TiWRuNi (F-43m)

TiWRuNi was built from TiWRuAl (F-43m; itself made from TiRu2Al by substitution) by replacing Al by Ni.

VASP relaxed the cell in PBEsol, with PBE PAW potentials (Ti_sv, Ni, Ru_pv, W_sv), a 500 eV cutoff, Gaussian smearing of 0.1 eV. A copy was also relaxed with the machine-learned potential PET-OMat-S and RPBE (Quantum ESPRESSO).

Computing times, on virtual CPUs of a shared server
Method | k-points | One run
PBEsol (VASP) | 11×11×11 | not given
RPBE (Quantum ESPRESSO) | 11×11×11 | 1.9 min on 2 CPUs
r2SCAN (VASP) | 11×11×11 | not given
PET-OMat-S | n/a | under 1 s on 1 CPU
One run is the wall time to compute the 4-atom cell from scratch, at fixed geometry with those k-points, plus any analysis of its bands, orbitals and charges, which differs between methods.

A machine-learned potential finds that this structure, once disturbed, distorts and gains at least 192 meV per atom. The properties listed below are for a state with no moment on Ni.

The crystal is cubic (F-43m). Its primitive cell in extended XYZ format, in Å:
4
Lattice="0 3.003 3.003 3.003 0 3.003 3.003 3.003 0" pbc="T T T"
Ni 0 0 0
Ti 3.003 3.003 3.003
Ru 1.502 1.502 1.502
W 4.505 4.505 4.505

Property | Method and value
Formation energy (eV/atom) | PBEsol gives 0.031, PET-OMat-S gives 0.051, RPBE gives 0.054
Volume per atom (Å³) | PBEsol gives 13.54, PET-OMat-S gives 14.05, RPBE gives 14.30
Bulk modulus (GPa) | PET-OMat-S gives 215
Highest TO phonon at Γ (cm⁻¹) | PBEsol gives 271, PET-OMat-S gives 263

It has no band gap in PBEsol.

At 0 K, PBEsol finds no imaginary vibration at the zone centre, though PET-OMat-S finds it unstable, with imaginary vibration in a supercell of 32 atoms (down to 41i cm⁻¹). In PBEsol it is unstable against its elements.